Relaxed structures: TaIrCo

The amount of Nb in TaIrCo was varied, by putting it in place of one Ta atom in cells of 36, 18 and 12 atoms. In each cell the atoms and the lattice relaxed.

TaIrCo (P63/mmc), relaxed in LDA (GPAW):
{"group": "P6_3/mmc", "cell": {"a": 4.191, "c": 5.264}, "sites": [["Co", "2d", "1/3", "2/3", 0.75], ["Ir", "2a", 0, 0, 0], ["Ta", "2c", "1/3", "2/3", 0.25]]}

TaIrCo (P63/mmc), relaxed in GAM (VASP):
{"group": "P6_3/mmc", "cell": {"a": 4.265, "c": 5.314}, "sites": [["Co", "2d", "1/3", "2/3", 0.75], ["Ir", "2a", 0, 0, 0], ["Ta", "2c", "1/3", "2/3", 0.25]]}

Nb substituting for Ta in TaIrCo (P63/mmc), 8.33% Nb, relaxed in r2SCAN (our DFT code):
{"group": "P-62m", "cell": {"a": 7.33, "c": 10.666}, "sites": [["Co", "2e", 0, 0, 0.2502], ["Co", "3f", 0, 0.3314, 0], ["Co", "3g", 0, 0.3333, 0.5], ["Co", "4h", "1/3", "2/3", 0.25], ["Ir", "6i", 0, 0.6657, 0.125], ["Ir", "6i", 0, 0.6666, 0.375], ["Nb", "1a", 0, 0, 0], ["Ta", "1b", 0, 0, 0.5], ["Ta", "2c", "1/3", "2/3", 0], ["Ta", "2d", "1/3", "2/3", 0.5], ["Ta", "6i", 0, 0.3331, 0.2501]]}

Nb substituting for Ta in TaIrCo (P63/mmc), 8.33% Nb, relaxed in PBEsol (our DFT code):
{"group": "P-62m", "cell": {"a": 7.311, "c": 10.608}, "sites": [["Co", "2e", 0, 0, 0.2502], ["Co", "3f", 0, 0.6685, 0], ["Co", "3g", 0, 0.6667, 0.5], ["Co", "4h", "1/3", "2/3", 0.25], ["Ir", "6i", 0, 0.3334, 0.375], ["Ir", "6i", 0, 0.334, 0.125], ["Nb", "1a", 0, 0, 0], ["Ta", "1b", 0, 0, 0.5], ["Ta", "2c", "1/3", "2/3", 0], ["Ta", "2d", "1/3", "2/3", 0.5], ["Ta", "6i", 0, 0.6669, 0.25]]}

Nb substituting for Ta in TaIrCo (P63/mmc), 8.33% Nb, relaxed in GAM (VASP):
{"group": "P-62m", "cell": {"a": 7.385, "c": 10.635}, "sites": [["Co", "2e", 0, 0, 0.2499], ["Co", "3f", 0, 0.6667, 0], ["Co", "3g", 0, 0.6682, 0.5], ["Co", "4h", "1/3", "2/3", 0.25], ["Ir", "6i", 0, 0.3333, 0.125], ["Ir", "6i", 0, 0.3341, 0.375], ["Nb", "1b", 0, 0, 0.5], ["Ta", "1a", 0, 0, 0], ["Ta", "2c", "1/3", "2/3", 0], ["Ta", "2d", "1/3", "2/3", 0.5], ["Ta", "6i", 0, 0.6668, 0.2499]]}

Nb substituting for Ta in TaIrCo (P63/mmc), 8.33% Nb, relaxed in r2SCAN+rVV10 (our DFT code):
{"group": "P-62m", "cell": {"a": 7.312, "c": 10.634}, "sites": [["Co", "2e", 0, 0, 0.2498], ["Co", "3f", 0, 0.3333, 0], ["Co", "3g", 0, 0.3314, 0.5], ["Co", "4h", "1/3", "2/3", 0.25], ["Ir", "6i", 0, 0.6657, 0.375], ["Ir", "6i", 0, 0.6666, 0.125], ["Nb", "1b", 0, 0, 0.5], ["Ta", "1a", 0, 0, 0], ["Ta", "2c", "1/3", "2/3", 0], ["Ta", "2d", "1/3", "2/3", 0.5], ["Ta", "6i", 0, 0.3331, 0.2499]]}

Nb substituting for Ta in TaIrCo (P63/mmc), 8.33% Nb, relaxed in HSE06 (our DFT code):
{"group": "P-62m", "cell": {"a": 7.291, "c": 10.657}, "sites": [["Co", "2e", 0, 0, 0.25], ["Co", "3f", 0, 0.3335, 0], ["Co", "3g", 0, 0.3304, 0.5], ["Co", "4h", "1/3", "2/3", 0.25], ["Ir", "6i", 0, 0.666, 0.375], ["Ir", "6i", 0, 0.6665, 0.125], ["Nb", "1b", 0, 0, 0.5], ["Ta", "1a", 0, 0, 0], ["Ta", "2c", "1/3", "2/3", 0], ["Ta", "2d", "1/3", "2/3", 0.5], ["Ta", "6i", 0, 0.3332, 0.25]]}

Nb substituting for Ta in TaIrCo (P63/mmc), 8.33% Nb, relaxed in HISS (our DFT code):
{"group": "P-62m", "cell": {"a": 7.26, "c": 10.616}, "sites": [["Co", "2e", 0, 0, 0.2498], ["Co", "3f", 0, 0.3286, 0], ["Co", "3g", 0, 0.3351, 0.5], ["Co", "4h", "1/3", "2/3", 0.2501], ["Ir", "6i", 0, 0.6663, 0.125], ["Ir", "6i", 0, 0.6664, 0.3751], ["Nb", "1a", 0, 0, 0], ["Ta", "1b", 0, 0, 0.5], ["Ta", "2c", "1/3", "2/3", 0], ["Ta", "2d", "1/3", "2/3", 0.5], ["Ta", "6i", 0, 0.3332, 0.25]]}

Nb substituting for Ta in TaIrCo (P63/mmc), 16.7% Nb, relaxed in r2SCAN (our DFT code):
{"group": "R32", "cell": {"a": 7.33, "c": 15.999}, "sites": [["Co", "3a", 0, 0, 0], ["Co", "6c", 0, 0, 0.3332], ["Co", "9e", 0, 0.3314, 0.5], ["Ir", "18f", 0.0001, 0.6658, 0.5833], ["Nb", "3b", 0, 0, 0.5], ["Ta", "6c", 0, 0, 0.1668], ["Ta", "9d", 0, 0.3335, 0]]}

Nb substituting for Ta in TaIrCo (P63/mmc), 16.7% Nb, relaxed in PBEsol (our DFT code):
{"group": "R32", "cell": {"a": 7.31, "c": 15.917}, "sites": [["Co", "3a", 0, 0, 0], ["Co", "6c", 0, 0, 0.3332], ["Co", "9e", 0, 0.3315, 0.5], ["Ir", "18f", 0.0001, 0.6661, 0.5833], ["Nb", "3b", 0, 0, 0.5], ["Ta", "6c", 0, 0, 0.1667], ["Ta", "9d", 0, 0.3335, 0]]}

Nb substituting for Ta in TaIrCo (P63/mmc), 16.7% Nb, relaxed in GAM (VASP):
{"group": "R32", "cell": {"a": 7.385, "c": 15.955}, "sites": [["Co", "3a", 0, 0, 0], ["Co", "6c", 0, 0, 0.3333], ["Co", "9e", 0, 0.3319, 0.5], ["Ir", "18f", 0, 0.666, 0.5833], ["Nb", "3b", 0, 0, 0.5], ["Ta", "6c", 0, 0, 0.1667], ["Ta", "9d", 0, 0.3334, 0]]}

Nb substituting for Ta in TaIrCo (P63/mmc), 16.7% Nb, relaxed in r2SCAN+rVV10 (our DFT code):
{"group": "R32", "cell": {"a": 7.312, "c": 15.95}, "sites": [["Co", "3a", 0, 0, 0], ["Co", "6c", 0, 0, 0.3332], ["Co", "9e", 0, 0.3314, 0.5], ["Ir", "18f", 0.0001, 0.6658, 0.5833], ["Nb", "3b", 0, 0, 0.5], ["Ta", "6c", 0, 0, 0.1668], ["Ta", "9d", 0, 0.3335, 0]]}

Nb substituting for Ta in TaIrCo (P63/mmc), 16.7% Nb, relaxed in HSE06 (our DFT code):
{"group": "R32", "cell": {"a": 7.291, "c": 15.977}, "sites": [["Co", "3a", 0, 0, 0], ["Co", "6c", 0, 0, 0.3333], ["Co", "9e", 0, 0.3303, 0.5], ["Ir", "18f", 0.0002, 0.6662, 0.5833], ["Nb", "3b", 0, 0, 0.5], ["Ta", "6c", 0, 0, 0.1668], ["Ta", "9d", 0, 0.3335, 0]]}

Nb substituting for Ta in TaIrCo (P63/mmc), 16.7% Nb, relaxed in HISS (our DFT code):
{"group": "R32", "cell": {"a": 7.26, "c": 15.917}, "sites": [["Co", "3a", 0, 0, 0], ["Co", "6c", 0, 0, 0.3335], ["Co", "9e", 0, 0.3286, 0.5], ["Ir", "18f", 0.0003, 0.6674, 0.9166], ["Nb", "3b", 0, 0, 0.5], ["Ta", "6c", 0, 0, 0.1667], ["Ta", "9d", 0, 0.3336, 0]]}

Nb substituting for Ta in TaIrCo (P63/mmc), 25% Nb, relaxed in r2SCAN (our DFT code):
12
Lattice="4.2318 0 0 -2.1159 3.6649 0 0 0 10.6717" pbc="T T T"
Ir 0 0 0
Co 2.116 1.222 1.334
Nb 0 2.443 1.334
Ir 0 0 2.668
Ta 2.116 1.222 4.003
Co 0 2.443 4.005
Ir 0 0 5.338
Co 2.116 1.222 6.67
Ta 0 2.443 6.67
Ir 0 0 8.002
Ta 2.116 1.222 9.336
Co 0 2.443 9.334

Nb substituting for Ta in TaIrCo (P63/mmc), 25% Nb, relaxed in PBEsol (our DFT code):
12
Lattice="4.2188 0 0 -2.1094 3.6536 0 0 0 10.6179" pbc="T T T"
Ir 0 0 0.001
Co 2.109 1.218 1.327
Nb 0 2.436 1.327
Ir 0 0 2.653
Ta 2.109 1.218 3.982
Co 0 2.436 3.984
Ir 0 0 5.31
Co 2.109 1.218 6.636
Ta 0 2.436 6.636
Ir 0 0 7.962
Ta 2.109 1.218 9.291
Co 0 2.436 9.288

Nb substituting for Ta in TaIrCo (P63/mmc), 25% Nb, relaxed in LDA (GPAW):
12
Lattice="4.1868 0 0 -2.0934 3.6259 0 0 0 10.5413" pbc="T T T"
Ir 0 0 0.002
Co 2.093 1.209 1.318
Nb 0 2.417 1.318
Ir 0 0 2.633
Ta 2.093 1.209 3.952
Co 0 2.417 3.955
Ir 0 0 5.272
Co 2.093 1.209 6.588
Ta 0 2.417 6.588
Ir 0 0 7.905
Ta 2.093 1.209 9.224
Co 0 2.417 9.222

Nb substituting for Ta in TaIrCo (P63/mmc), 25% Nb, relaxed in GAM (VASP):
12
Lattice="4.2641 0 0 -2.132 3.6928 0 0 0 10.6373" pbc="T T T"
Ir 0 0 0
Co 2.132 1.231 1.33
Nb 0 2.462 1.33
Ir 0 0 2.66
Ta 2.132 1.231 3.993
Co 0 2.462 3.99
Ir 0 0 5.32
Co 2.132 1.231 6.648
Ta 0 2.462 6.648
Ir 0 0 7.977
Ta 2.132 1.231 9.304
Co 0 2.462 9.307

Nb substituting for Ta in TaIrCo (P63/mmc), 25% Nb, relaxed in r2SCAN+rVV10 (our DFT code):
12
Lattice="4.2216 0 0 -2.1108 3.656 0 0 0 10.6387" pbc="T T T"
Ir 0 0 0
Co 2.111 1.219 1.33
Nb 0 2.437 1.33
Ir 0 0 2.66
Ta 2.111 1.219 3.991
Co 0 2.437 3.993
Ir 0 0 5.321
Co 2.111 1.219 6.649
Ta 0 2.437 6.649
Ir 0 0 7.977
Ta 2.111 1.219 9.308
Co 0 2.437 9.305

Nb substituting for Ta in TaIrCo (P63/mmc), 25% Nb, relaxed in HSE06 (our DFT code):
12
Lattice="4.2094 0 0 -2.1047 3.6454 0 0 0 10.6545" pbc="T T T"
Ir 0 0 0.002
Co 2.105 1.215 1.332
Nb 0 2.43 1.332
Ir 0 0 2.661
Ta 2.105 1.215 3.995
Co 0 2.43 3.995
Ir 0 0 5.328
Co 2.105 1.215 6.659
Ta 0 2.43 6.659
Ir 0 0 7.99
Ta 2.105 1.215 9.323
Co 0 2.43 9.323

Nb substituting for Ta in TaIrCo (P63/mmc), 25% Nb, relaxed in HISS (our DFT code):
12
Lattice="4.1899 0 0 -2.0949 3.6285 0 0 0 10.6208" pbc="T T T"
Ir 0 0 0.002
Co 2.095 1.21 1.328
Nb 0 2.419 1.328
Ir 0 0 2.653
Ta 2.095 1.21 3.982
Co 0 2.419 3.983
Ir 0 0 5.312
Co 2.095 1.21 6.638
Ta 0 2.419 6.638
Ir 0 0 7.964
Ta 2.095 1.21 9.294
Co 0 2.419 9.293
